Crystal record: Ta3W4N7 (P3m1)

Ta3W4N7 was derived from V3W4N7 (P3m1; itself made from WN by substitution) by replacing V by Ta.

The geometry is from r2SCAN (our DFT code, 500 eV cutoff) under symmetry constraints. Values from PBEsol (our DFT code) and the machine-learned potential PET-MAD-S 1.6 follow a separate relaxation.

Computing times, on virtual CPUs of a shared Intel Xeon (Granite Rapids) server
Method | k-points | One run
r2SCAN (our DFT code) | 13×13×2 | 3.5 min on 1 CPU
r2SCAN (VASP) | 13×13×2 | not given
PBEsol (our DFT code) | 13×13×2 | 1.9 min on 1 CPU
r2SCAN+SOC (our DFT code) | 13×13×2 | 10 min on 2 CPUs
PET-MAD-S 1.6 | n/a | under 1 s on 1 CPU
One run is the wall time to compute the 14-atom cell from scratch, at fixed geometry with those k-points, plus any analysis of its bands, orbitals and charges, which differs between methods.

The density of states is a broadened average over interpolated bands, and can be 20% or more from the value at the Fermi level itself.

data_Ta3W4N7
_symmetry_space_group_name_H-M 'P3m1'
_symmetry_Int_Tables_number 156
_cell_length_a 2.893
_cell_length_b 2.893
_cell_length_c 20.144
_cell_angle_alpha 90
_cell_angle_beta 90
_cell_angle_gamma 120
loop_
_atom_site_label
_atom_site_fract_x
_atom_site_fract_y
_atom_site_fract_z
N1 0 0 0.001
N2 0 0 0.1412
N3 0 0 0.2873
N4 0 0 0.4281
N5 0 0 0.5726
N6 0 0 0.7129
N7 0 0 0.857
Ta1 0.3333 0.6667 0.4996
Ta2 0.3333 0.6667 0.7853
Ta3 0.3333 0.6667 0.9294
W1 0.3333 0.6667 0.0724
W2 0.3333 0.6667 0.2143
W3 0.3333 0.6667 0.3564
W4 0.3333 0.6667 0.6425

Formation energy (eV/atom): r2SCAN gives −0.643, PBEsol gives −0.715, PET-MAD-S 1.6 gives −0.651
Volume per atom (Å³): r2SCAN gives 10.43, PBEsol gives 10.30, PET-MAD-S 1.6 gives 10.40
Bulk modulus (GPa): PET-MAD-S 1.6 gives 297
Density of states within 0.4 eV of E_F (states/eV per atom): r2SCAN gives 0.37, PBEsol gives 0.38

It has no band gap in r2SCAN, and the states at the Fermi level are mainly W d and Ta d.

At 0 K, PET-MAD-S 1.6 finds no imaginary vibration in a supercell of 56 atoms.